Relaxed structures from a DFT study of Nb on W's site in WSe2 (P63/mmc)

They can include metastable forms and reference structures, such as a clean host or a free molecule. Learned potentials proposed many of the starting structures, and made any amorphous part.

A periodic cell (NbSe36W17, charge +1), relaxed in r2SCAN+rVV10:
54
Lattice="9.9001 0 0 4.95 8.5737 0 0 0 13.1509" pbc="T T T"
Se 1.687 0.939 1.618
Se 8.223 0.939 1.615
Se 4.957 0.954 1.629
Se 3.301 3.812 1.637
Se 6.608 3.815 1.639
Se 9.906 3.848 1.618
Se 4.957 6.675 1.64
Se 8.259 6.674 1.633
Se 11.554 6.675 1.63
W 3.305 1.893 3.287
W 6.589 1.896 3.286
Nb 9.891 1.898 3.285
W 4.944 4.759 3.285
W 8.253 4.773 3.286
W 11.541 4.774 3.286
W 6.611 7.619 3.286
W 9.898 7.62 3.286
W 13.185 7.616 3.286
Se 4.956 0.958 4.943
Se 3.3 3.816 4.934
Se 6.607 3.818 4.932
Se 4.955 6.678 4.931
Se 8.257 6.677 4.939
Se 11.552 6.678 4.942
Se 1.683 0.943 4.954
Se 8.223 0.941 4.956
Se 9.905 3.852 4.952
Se 3.299 1.899 8.201
Se 6.6 1.9 8.201
Se 9.9 1.901 8.2
Se 4.95 4.758 8.201
Se 8.25 4.758 8.201
Se 11.549 4.758 8.2
Se 6.6 7.617 8.201
Se 9.9 7.617 8.201
Se 13.2 7.617 8.201
W 1.655 0.959 9.859
W 4.956 0.958 9.858
W 8.256 0.958 9.858
W 3.305 3.816 9.858
W 6.606 3.816 9.858
W 9.906 3.816 9.858
W 4.956 6.674 9.858
W 8.256 6.674 9.858
W 11.556 6.674 9.858
Se 3.296 1.907 11.516
Se 6.597 1.906 11.516
Se 9.897 1.907 11.517
Se 4.946 4.765 11.515
Se 8.248 4.765 11.515
Se 11.545 4.765 11.516
Se 6.596 7.624 11.516
Se 9.897 7.623 11.515
Se 13.197 7.623 11.515

A periodic cell (NbSe36W17, charge +1, atomic moments summing to 1.7 μB), relaxed in r2SCAN+rVV10:
54
Lattice="9.9001 0 0 4.95 8.5737 0 0 0 13.1509" pbc="T T T"
Se 1.684 0.936 1.607
Se 8.222 0.938 1.611
Se 4.951 0.956 1.623
Se 3.307 3.815 1.629
Se 6.609 3.814 1.631
Se 9.901 3.851 1.608
Se 4.956 6.679 1.631
Se 8.263 6.676 1.618
Se 11.55 6.67 1.623
W 3.3 1.903 3.286
W 6.583 1.897 3.286
Nb 9.901 1.904 3.286
W 4.952 4.765 3.286
W 8.249 4.783 3.286
W 11.547 4.765 3.285
W 6.618 7.61 3.284
W 9.9 7.621 3.286
W 13.182 7.61 3.285
Se 4.95 0.956 4.948
Se 3.305 3.818 4.942
Se 6.609 3.815 4.941
Se 4.955 6.68 4.939
Se 11.551 6.671 4.948
Se 1.684 0.937 4.964
Se 8.221 0.94 4.96
Se 9.901 3.851 4.963
Se 8.261 6.679 4.953
Se 3.299 1.903 8.2
Se 6.599 1.903 8.2
Se 9.898 1.902 8.2
Se 4.949 4.76 8.2
Se 8.249 4.761 8.2
Se 11.548 4.76 8.199
Se 6.598 7.619 8.2
Se 9.898 7.619 8.201
Se 13.199 7.62 8.199
W 1.655 0.958 9.859
W 4.955 0.959 9.859
W 8.255 0.958 9.858
W 3.305 3.816 9.858
W 6.606 3.815 9.858
W 9.905 3.816 9.858
W 4.955 6.674 9.858
W 8.255 6.673 9.858
W 11.556 6.672 9.858
Se 3.297 1.905 11.518
Se 6.599 1.905 11.518
Se 9.897 1.904 11.517
Se 4.947 4.763 11.516
Se 8.248 4.763 11.517
Se 11.548 4.763 11.517
Se 6.598 7.621 11.517
Se 9.898 7.62 11.516
Se 13.198 7.621 11.517

A periodic cell (NbSe36W17, charge -1), relaxed in r2SCAN+rVV10:
54
Lattice="9.9001 0 0 4.95 8.5737 0 0 0 13.1509" pbc="T T T"
Se 1.681 0.939 1.593
Se 8.221 0.937 1.592
Se 4.953 0.953 1.606
Se 3.299 3.811 1.619
Se 6.605 3.811 1.619
Se 9.903 3.846 1.593
Se 4.953 6.674 1.62
Se 8.253 6.671 1.616
Se 11.551 6.672 1.608
W 3.305 1.891 3.272
W 6.585 1.893 3.272
Nb 9.892 1.897 3.274
W 4.946 4.759 3.272
W 8.251 4.766 3.273
W 11.542 4.77 3.272
W 6.605 7.617 3.273
W 9.898 7.618 3.272
W 13.184 7.612 3.272
Se 4.953 0.951 4.937
Se 3.3 3.81 4.925
Se 6.604 3.811 4.925
Se 4.953 6.672 4.925
Se 8.255 6.671 4.929
Se 11.55 6.671 4.935
Se 1.684 0.938 4.954
Se 8.22 0.935 4.953
Se 9.905 3.844 4.952
Se 3.299 1.904 8.188
Se 6.599 1.904 8.188
Se 9.899 1.904 8.186
Se 4.949 4.762 8.187
Se 8.248 4.762 8.188
Se 11.549 4.762 8.187
Se 6.598 7.619 8.188
Se 9.898 7.62 8.188
Se 13.199 7.62 8.187
W 1.655 0.957 9.849
W 4.955 0.957 9.85
W 8.256 0.957 9.849
W 3.305 3.815 9.85
W 6.605 3.815 9.85
W 9.905 3.814 9.849
W 4.955 6.672 9.85
W 8.255 6.672 9.85
W 11.556 6.672 9.849
Se 3.298 1.903 11.511
Se 6.6 1.903 11.512
Se 9.899 1.903 11.512
Se 4.949 4.761 11.512
Se 8.249 4.761 11.511
Se 11.549 4.761 11.511
Se 6.599 7.619 11.511
Se 9.899 7.618 11.511
Se 13.199 7.619 11.511

A periodic cell (NbSe36W17, atomic moments summing to 0.9 μB), relaxed in r2SCAN+rVV10:
54
Lattice="9.9001 0 0 4.95 8.5737 0 0 0 13.1509" pbc="T T T"
Se 1.685 0.941 1.613
Se 8.223 0.94 1.61
Se 4.956 0.956 1.625
Se 3.301 3.814 1.635
Se 6.608 3.816 1.636
Se 9.905 3.849 1.613
Se 4.956 6.676 1.637
Se 8.257 6.675 1.631
Se 11.553 6.676 1.626
W 3.306 1.894 3.286
W 6.588 1.896 3.286
Nb 9.892 1.899 3.285
W 4.945 4.76 3.286
W 8.253 4.772 3.285
W 11.542 4.774 3.285
W 6.609 7.619 3.286
W 9.899 7.62 3.286
W 13.186 7.616 3.286
Se 4.956 0.956 4.946
Se 3.301 3.814 4.936
Se 6.608 3.816 4.935
Se 4.956 6.676 4.935
Se 8.257 6.675 4.94
Se 11.553 6.676 4.945
Se 1.684 0.941 4.958
Se 8.223 0.94 4.96
Se 9.905 3.849 4.957
Se 3.299 1.902 8.199
Se 6.599 1.903 8.199
Se 9.899 1.903 8.198
Se 4.949 4.761 8.198
Se 8.249 4.76 8.199
Se 11.549 4.76 8.198
Se 6.599 7.619 8.199
Se 9.899 7.619 8.199
Se 13.199 7.619 8.198
W 1.655 0.958 9.858
W 4.955 0.958 9.859
W 8.256 0.958 9.858
W 3.305 3.815 9.858
W 6.605 3.816 9.859
W 9.905 3.815 9.858
W 4.955 6.673 9.858
W 8.255 6.673 9.858
W 11.555 6.673 9.858
Se 3.297 1.905 11.519
Se 6.598 1.905 11.519
Se 9.898 1.905 11.519
Se 4.947 4.763 11.519
Se 8.248 4.763 11.518
Se 11.547 4.763 11.518
Se 6.598 7.621 11.518
Se 9.898 7.621 11.518
Se 13.198 7.621 11.518

A periodic cell (NbSe76W37, atomic moments summing to 0.9 μB), relaxed in r2SCAN+rVV10:
114
Lattice="-11.5501 -8.5737 0 -13.2001 5.7158 0 -6.6001 0 -13.1509" pbc="T T T"
Se -16.462 -7.64 -11.54
Se -24.74 -4.765 -11.525
Se -21.442 -4.765 -11.518
Se -14.855 -4.766 -11.518
Se -18.149 -4.721 -11.54
Se -26.384 -1.91 -11.524
Se -23.092 -1.905 -11.524
Se -19.802 -1.887 -11.524
Se -16.499 -1.889 -11.524
Se -13.206 -1.91 -11.526
Se -9.912 -1.913 -11.524
Se -24.755 0.949 -11.525
Se -11.561 0.947 -11.525
Se -8.284 0.933 -11.541
Se -21.452 0.962 -11.525
Se -18.151 0.963 -11.525
Se -14.849 0.954 -11.528
Se -19.8 3.82 -11.518
Se -16.487 3.804 -11.524
Nb -18.147 -6.666 -9.861
W -14.829 -6.677 -9.861
W -26.386 -3.815 -9.861
W -23.091 -3.811 -9.861
W -19.797 -3.786 -9.861
W -16.498 -3.787 -9.861
W -13.203 -3.813 -9.861
W -24.738 -0.954 -9.861
W -11.559 -0.957 -9.862
W -8.268 -0.96 -9.862
W -21.45 -0.938 -9.861
W -18.148 -0.937 -9.861
W -14.847 -0.944 -9.861
W -23.108 1.902 -9.861
W -19.8 1.915 -9.862
W -16.493 1.904 -9.862
W -13.204 1.905 -9.862
W -9.915 1.897 -9.862
W -18.131 4.756 -9.861
Se -16.464 -7.64 -8.182
Se -21.443 -4.766 -8.205
Se -14.856 -4.766 -8.204
Se -11.555 -4.767 -8.197
Se -18.15 -4.721 -8.183
Se -26.384 -1.911 -8.198
Se -23.092 -1.906 -8.198
Se -19.802 -1.888 -8.199
Se -16.499 -1.889 -8.198
Se -13.207 -1.91 -8.197
Se -9.913 -1.914 -8.199
Se -11.562 0.947 -8.199
Se -8.286 0.933 -8.182
Se -21.452 0.962 -8.198
Se -18.151 0.963 -8.198
Se -14.849 0.954 -8.195
Se -19.801 3.819 -8.205
Se -16.488 3.804 -8.199
Se -13.191 3.808 -8.198
Se -18.149 -6.668 -4.954
Se -14.849 -6.668 -4.952
Se -11.549 -6.667 -4.951
Se -23.099 -3.809 -4.952
Se -19.799 -3.81 -4.952
Se -16.499 -3.81 -4.953
Se -13.199 -3.81 -4.951
Se -9.899 -3.81 -4.952
Se -21.449 -0.952 -4.952
Se -18.149 -0.952 -4.952
Se -14.848 -0.952 -4.952
Se -11.549 -0.952 -4.952
Se -8.249 -0.952 -4.953
Se -4.949 -0.952 -4.953
Se -19.799 1.906 -4.953
Se -16.499 1.906 -4.952
Se -13.199 1.906 -4.951
Se -9.899 1.906 -4.952
Se -14.849 4.765 -4.951
W -13.2 -7.621 -3.286
W -21.451 -4.763 -3.287
W -18.151 -4.764 -3.289
W -14.851 -4.764 -3.287
W -11.55 -4.764 -3.286
W -8.25 -4.764 -3.288
W -23.101 -1.905 -3.286
W -19.801 -1.906 -3.288
W -16.5 -1.907 -3.288
W -13.2 -1.906 -3.287
W -9.9 -1.906 -3.287
W -6.6 -1.906 -3.288
W -18.15 0.952 -3.288
W -14.85 0.952 -3.287
W -11.551 0.952 -3.287
W -8.251 0.953 -3.289
W -4.95 0.952 -3.288
W -16.501 3.81 -3.287
W -13.201 3.81 -3.287
Se -14.85 -6.668 -1.622
Se -11.55 -6.668 -1.62
Se -23.1 -3.81 -1.622
Se -19.8 -3.81 -1.623
Se -16.5 -3.811 -1.623
Se -13.2 -3.811 -1.622
Se -9.899 -3.81 -1.622
Se -6.6 -3.811 -1.623
Se -21.45 -0.952 -1.622
Se -18.15 -0.953 -1.623
Se -14.85 -0.953 -1.623
Se -11.55 -0.953 -1.622
Se -8.25 -0.952 -1.623
Se -4.95 -0.952 -1.623
Se -16.5 1.905 -1.623
Se -13.2 1.906 -1.622
Se -9.9 1.906 -1.623
Se -6.6 1.906 -1.624
Se -14.85 4.764 -1.622

A periodic cell (NbSe76W37, charge -1), relaxed in r2SCAN+rVV10:
114
Lattice="-11.5501 -8.5737 0 -13.2001 5.7158 0 -6.6001 0 -13.1509" pbc="T T T"
Se -16.468 -7.641 -11.548
Se -24.745 -4.767 -11.53
Se -21.446 -4.767 -11.524
Se -14.857 -4.768 -11.523
Se -18.152 -4.726 -11.549
Se -26.39 -1.911 -11.529
Se -23.095 -1.907 -11.529
Se -19.803 -1.895 -11.529
Se -16.501 -1.896 -11.53
Se -13.207 -1.91 -11.529
Se -9.911 -1.913 -11.529
Se -24.756 0.947 -11.529
Se -11.56 0.947 -11.53
Se -8.284 0.932 -11.549
Se -21.454 0.958 -11.529
Se -18.152 0.958 -11.529
Se -14.851 0.952 -11.531
Se -19.802 3.816 -11.523
Se -16.493 3.804 -11.529
Nb -18.15 -6.668 -9.864
W -14.835 -6.677 -9.864
W -26.391 -3.815 -9.864
W -23.096 -3.811 -9.864
W -19.801 -3.793 -9.864
W -16.5 -3.793 -9.864
W -13.203 -3.813 -9.864
W -24.743 -0.957 -9.864
W -11.559 -0.957 -9.864
W -8.265 -0.962 -9.864
W -21.451 -0.943 -9.864
W -18.15 -0.943 -9.864
W -14.851 -0.948 -9.864
W -23.109 1.901 -9.864
W -19.801 1.909 -9.864
W -16.495 1.903 -9.864
W -13.204 1.903 -9.864
W -9.914 1.898 -9.864
W -18.136 4.754 -9.864
Se -16.468 -7.641 -8.179
Se -21.446 -4.767 -8.205
Se -14.857 -4.768 -8.205
Se -11.556 -4.769 -8.199
Se -18.151 -4.726 -8.179
Se -26.39 -1.911 -8.199
Se -23.095 -1.907 -8.199
Se -19.803 -1.894 -8.199
Se -16.501 -1.895 -8.198
Se -13.206 -1.91 -8.199
Se -9.911 -1.913 -8.199
Se -11.56 0.947 -8.199
Se -8.285 0.932 -8.179
Se -21.453 0.958 -8.199
Se -18.152 0.959 -8.199
Se -14.851 0.952 -8.197
Se -19.802 3.816 -8.205
Se -16.492 3.804 -8.199
Se -13.195 3.807 -8.199
Se -18.15 -6.668 -4.957
Se -14.849 -6.668 -4.954
Se -11.55 -6.668 -4.952
Se -23.1 -3.809 -4.954
Se -19.801 -3.81 -4.955
Se -16.499 -3.81 -4.955
Se -13.199 -3.81 -4.954
Se -9.9 -3.81 -4.953
Se -21.45 -0.952 -4.953
Se -18.15 -0.952 -4.954
Se -14.849 -0.952 -4.954
Se -11.549 -0.952 -4.954
Se -8.249 -0.953 -4.955
Se -4.95 -0.952 -4.955
Se -19.8 1.906 -4.954
Se -16.5 1.906 -4.954
Se -13.2 1.906 -4.954
Se -9.9 1.906 -4.955
Se -14.85 4.764 -4.953
W -13.2 -7.621 -3.286
W -21.451 -4.763 -3.288
W -18.151 -4.764 -3.29
W -14.85 -4.763 -3.288
W -11.55 -4.764 -3.286
W -8.25 -4.764 -3.288
W -23.101 -1.906 -3.286
W -19.801 -1.906 -3.288
W -16.5 -1.906 -3.288
W -13.2 -1.906 -3.288
W -9.9 -1.906 -3.288
W -6.6 -1.906 -3.288
W -18.15 0.952 -3.288
W -14.85 0.952 -3.288
W -11.55 0.952 -3.288
W -8.25 0.952 -3.29
W -4.95 0.953 -3.289
W -16.5 3.81 -3.288
W -13.201 3.81 -3.288
Se -14.85 -6.667 -1.622
Se -11.549 -6.668 -1.619
Se -23.1 -3.81 -1.621
Se -19.799 -3.81 -1.622
Se -16.5 -3.81 -1.622
Se -13.2 -3.81 -1.621
Se -9.898 -3.81 -1.621
Se -6.599 -3.81 -1.622
Se -21.449 -0.952 -1.621
Se -18.149 -0.952 -1.622
Se -14.849 -0.952 -1.622
Se -11.549 -0.952 -1.622
Se -8.249 -0.952 -1.623
Se -4.949 -0.951 -1.622
Se -16.499 1.906 -1.622
Se -13.199 1.906 -1.622
Se -9.899 1.906 -1.623
Se -6.599 1.906 -1.624
Se -14.849 4.764 -1.621

A periodic cell (NbSe36W17, net moment 1 μB), relaxed in HSE06:
54
Lattice="9.9001 0 0 4.95 8.5737 0 0 0 13.1509" pbc="T T T"
Se 1.684 0.94 1.622
Se 8.222 0.939 1.62
Se 4.955 0.955 1.635
Se 3.3 3.813 1.644
Se 6.607 3.815 1.645
Se 9.904 3.848 1.623
Se 4.955 6.675 1.646
Se 8.256 6.674 1.64
Se 11.552 6.675 1.635
W 3.307 1.895 3.286
W 6.589 1.897 3.285
Nb 9.893 1.899 3.285
W 4.946 4.761 3.285
W 8.254 4.773 3.285
W 11.543 4.774 3.285
W 6.61 7.62 3.286
W 9.899 7.621 3.286
W 13.187 7.617 3.286
Se 1.683 0.941 4.949
Se 4.955 0.955 4.936
Se 3.3 3.814 4.927
Se 6.607 3.815 4.925
Se 9.904 3.849 4.948
Se 4.955 6.676 4.925
Se 8.256 6.675 4.931
Se 11.552 6.676 4.935
Se 8.222 0.939 4.951
Se 3.3 1.903 8.208
Se 6.6 1.903 8.208
Se 9.9 1.903 8.207
Se 4.95 4.761 8.208
Se 8.25 4.761 8.208
Se 11.55 4.761 8.208
Se 6.6 7.62 8.208
Se 9.9 7.62 8.209
Se 13.2 7.62 8.208
W 1.654 0.957 9.858
W 4.954 0.957 9.859
W 8.255 0.957 9.858
W 3.304 3.815 9.858
W 6.604 3.815 9.859
W 9.905 3.815 9.858
W 4.955 6.673 9.858
W 8.254 6.673 9.858
W 11.555 6.673 9.858
Se 3.299 1.906 11.509
Se 6.599 1.906 11.509
Se 9.899 1.906 11.51
Se 4.949 4.764 11.509
Se 8.249 4.764 11.509
Se 11.548 4.764 11.509
Se 6.599 7.622 11.509
Se 9.899 7.622 11.508
Se 13.199 7.622 11.509

A periodic cell (NbSe36W17, charge -1), relaxed in HSE06:
54
Lattice="9.9001 0 0 4.95 8.5737 0 0 0 13.1509" pbc="T T T"
Se 1.68 0.938 1.602
Se 8.22 0.936 1.601
Se 4.952 0.952 1.616
Se 3.298 3.81 1.628
Se 6.605 3.811 1.628
Se 9.902 3.845 1.603
Se 4.952 6.673 1.629
Se 8.252 6.67 1.625
Se 11.55 6.671 1.618
W 3.305 1.892 3.272
W 6.586 1.894 3.272
Nb 9.893 1.898 3.274
W 4.947 4.759 3.272
W 8.251 4.767 3.273
W 11.542 4.771 3.272
W 6.606 7.617 3.273
W 9.898 7.619 3.272
W 13.185 7.612 3.272
Se 1.683 0.937 4.944
Se 8.22 0.934 4.944
Se 4.952 0.95 4.927
Se 3.299 3.809 4.915
Se 6.603 3.81 4.916
Se 9.903 3.843 4.942
Se 4.952 6.671 4.916
Se 8.254 6.67 4.919
Se 11.55 6.67 4.926
Se 3.3 1.905 8.197
Se 6.599 1.905 8.197
Se 9.9 1.904 8.195
Se 4.95 4.762 8.197
Se 8.249 4.762 8.197
Se 11.55 4.762 8.197
Se 6.599 7.62 8.197
Se 9.9 7.62 8.198
Se 13.2 7.62 8.197
W 1.654 0.956 9.849
W 4.954 0.957 9.85
W 8.255 0.956 9.849
W 3.305 3.814 9.85
W 6.604 3.814 9.85
W 9.905 3.814 9.849
W 4.954 6.671 9.85
W 8.254 6.672 9.85
W 11.555 6.671 9.849
Se 3.299 1.903 11.502
Se 6.601 1.903 11.502
Se 9.9 1.904 11.502
Se 4.95 4.761 11.503
Se 8.25 4.761 11.502
Se 11.55 4.761 11.502
Se 6.6 7.62 11.502
Se 9.9 7.619 11.502
Se 13.2 7.62 11.502

A periodic cell (NbSe36W17, charge +1), relaxed in HSE06:
54
Lattice="9.9001 0 0 4.95 8.5737 0 0 0 13.1509" pbc="T T T"
Se 1.686 0.938 1.627
Se 8.222 0.938 1.624
Se 4.957 0.953 1.639
Se 3.3 3.811 1.647
Se 6.607 3.814 1.648
Se 9.905 3.847 1.627
Se 4.956 6.674 1.649
Se 8.258 6.673 1.642
Se 11.553 6.674 1.639
W 3.305 1.893 3.287
W 6.59 1.896 3.286
Nb 9.892 1.899 3.285
W 4.945 4.76 3.285
W 8.254 4.773 3.286
W 11.542 4.774 3.285
W 6.611 7.62 3.286
W 9.898 7.62 3.286
W 13.186 7.617 3.286
Se 1.682 0.942 4.945
Se 8.222 0.941 4.947
Se 4.955 0.957 4.934
Se 3.3 3.815 4.925
Se 6.606 3.817 4.923
Se 9.903 3.851 4.943
Se 4.954 6.677 4.922
Se 8.256 6.676 4.929
Se 11.551 6.677 4.933
Se 3.3 1.9 8.21
Se 6.601 1.901 8.21
Se 9.901 1.901 8.209
Se 4.951 4.759 8.211
Se 8.251 4.758 8.21
Se 11.55 4.759 8.209
Se 6.601 7.618 8.211
Se 9.901 7.617 8.211
Se 13.201 7.618 8.21
W 1.655 0.958 9.859
W 4.955 0.958 9.858
W 8.256 0.958 9.858
W 3.305 3.815 9.858
W 6.605 3.815 9.858
W 9.905 3.815 9.858
W 4.955 6.673 9.858
W 8.255 6.673 9.858
W 11.555 6.673 9.858
Se 3.297 1.908 11.507
Se 6.598 1.907 11.506
Se 9.898 1.908 11.507
Se 4.947 4.766 11.506
Se 8.249 4.766 11.506
Se 11.546 4.766 11.506
Se 6.597 7.624 11.506
Se 9.898 7.623 11.505
Se 13.197 7.624 11.506

A periodic cell (NbSe36W17, net moment 1 μB), relaxed in DD-RSH-CAM:
54
Lattice="9.9001 0 0 4.95 8.5737 0 0 0 13.1509" pbc="T T T"
Se 1.684 0.941 1.622
Se 8.222 0.939 1.619
Se 4.955 0.955 1.635
Se 3.3 3.813 1.644
Se 6.607 3.815 1.645
Se 9.905 3.848 1.622
Se 4.955 6.676 1.646
Se 8.257 6.675 1.64
Se 11.552 6.676 1.635
W 3.307 1.895 3.286
W 6.589 1.897 3.285
Nb 9.893 1.899 3.285
W 4.947 4.761 3.285
W 8.254 4.773 3.285
W 11.543 4.774 3.285
W 6.61 7.62 3.286
W 9.899 7.621 3.286
W 13.187 7.617 3.286
Se 1.684 0.941 4.949
Se 4.955 0.955 4.937
Se 3.3 3.814 4.927
Se 6.607 3.815 4.926
Se 9.905 3.849 4.948
Se 4.955 6.676 4.926
Se 8.256 6.675 4.931
Se 11.552 6.676 4.936
Se 8.222 0.939 4.951
Se 3.3 1.903 8.208
Se 6.6 1.903 8.208
Se 9.9 1.903 8.207
Se 4.95 4.761 8.208
Se 8.25 4.761 8.208
Se 11.55 4.761 8.207
Se 6.6 7.62 8.208
Se 9.9 7.62 8.208
Se 13.2 7.62 8.208
W 1.654 0.957 9.858
W 4.954 0.957 9.859
W 8.255 0.957 9.858
W 3.304 3.815 9.858
W 6.604 3.815 9.859
W 9.905 3.815 9.858
W 4.954 6.673 9.858
W 8.254 6.673 9.858
W 11.555 6.673 9.858
Se 3.298 1.906 11.51
Se 6.599 1.906 11.509
Se 9.899 1.906 11.51
Se 4.948 4.764 11.509
Se 8.249 4.764 11.509
Se 11.548 4.764 11.509
Se 6.598 7.622 11.509
Se 9.899 7.621 11.509
Se 13.199 7.622 11.509

A periodic cell (NbSe36W17, charge -1), relaxed in DD-RSH-CAM:
54
Lattice="9.9001 0 0 4.95 8.5737 0 0 0 13.1509" pbc="T T T"
Se 1.68 0.938 1.602
Se 8.221 0.937 1.601
Se 4.952 0.952 1.615
Se 3.298 3.81 1.628
Se 6.605 3.811 1.628
Se 9.902 3.845 1.602
Se 4.952 6.673 1.629
Se 8.252 6.67 1.625
Se 11.55 6.671 1.617
W 3.306 1.892 3.272
W 6.586 1.894 3.272
Nb 9.893 1.898 3.274
W 4.947 4.759 3.272
W 8.251 4.767 3.273
W 11.543 4.771 3.272
W 6.606 7.617 3.273
W 9.899 7.619 3.272
W 13.185 7.612 3.272
Se 1.683 0.937 4.944
Se 8.22 0.935 4.944
Se 4.952 0.951 4.928
Se 3.299 3.809 4.916
Se 6.604 3.81 4.916
Se 9.904 3.843 4.943
Se 4.952 6.671 4.916
Se 8.254 6.67 4.92
Se 11.55 6.671 4.926
Se 3.3 1.905 8.197
Se 6.599 1.905 8.197
Se 9.899 1.904 8.195
Se 4.949 4.762 8.196
Se 8.249 4.762 8.197
Se 11.55 4.762 8.197
Se 6.599 7.62 8.197
Se 9.899 7.62 8.197
Se 13.2 7.62 8.197
W 1.654 0.956 9.849
W 4.954 0.956 9.85
W 8.255 0.956 9.849
W 3.304 3.814 9.85
W 6.604 3.814 9.85
W 9.904 3.814 9.849
W 4.954 6.671 9.85
W 8.254 6.671 9.85
W 11.555 6.671 9.849
Se 3.299 1.903 11.502
Se 6.601 1.903 11.502
Se 9.9 1.903 11.502
Se 4.95 4.761 11.503
Se 8.25 4.761 11.502
Se 11.55 4.761 11.502
Se 6.6 7.62 11.502
Se 9.9 7.619 11.502
Se 13.2 7.62 11.502

A periodic cell (NbSe36W17, charge +1), relaxed in DD-RSH-CAM:
54
Lattice="9.9001 0 0 4.95 8.5737 0 0 0 13.1509" pbc="T T T"
Se 1.685 0.94 1.624
Se 8.225 0.939 1.621
Se 4.956 0.954 1.635
Se 3.301 3.812 1.641
Se 6.608 3.814 1.643
Se 9.905 3.845 1.624
Se 4.956 6.674 1.644
Se 8.258 6.674 1.637
Se 11.554 6.675 1.635
W 3.306 1.895 3.286
W 6.589 1.897 3.285
Nb 9.891 1.898 3.285
W 4.944 4.759 3.285
W 8.253 4.773 3.285
W 11.543 4.774 3.285
W 6.61 7.618 3.286
W 9.898 7.62 3.286
W 13.187 7.617 3.286
Se 1.681 0.943 4.947
Se 8.224 0.942 4.95
Se 4.955 0.957 4.936
Se 3.299 3.815 4.93
Se 6.606 3.818 4.927
Se 9.904 3.849 4.945
Se 4.955 6.677 4.927
Se 8.256 6.676 4.934
Se 11.552 6.678 4.936
Se 3.3 1.9 8.206
Se 6.601 1.901 8.206
Se 9.9 1.901 8.205
Se 4.95 4.759 8.206
Se 8.251 4.759 8.206
Se 11.55 4.759 8.205
Se 6.601 7.618 8.206
Se 9.9 7.618 8.206
Se 13.2 7.618 8.206
W 1.655 0.958 9.859
W 4.955 0.958 9.859
W 8.255 0.958 9.858
W 3.305 3.815 9.858
W 6.605 3.815 9.859
W 9.905 3.815 9.858
W 4.955 6.673 9.858
W 8.255 6.673 9.858
W 11.555 6.673 9.858
Se 3.297 1.907 11.512
Se 6.598 1.907 11.511
Se 9.898 1.907 11.512
Se 4.947 4.765 11.511
Se 8.249 4.765 11.511
Se 11.546 4.765 11.511
Se 6.597 7.623 11.511
Se 9.898 7.623 11.511
Se 13.197 7.623 11.511
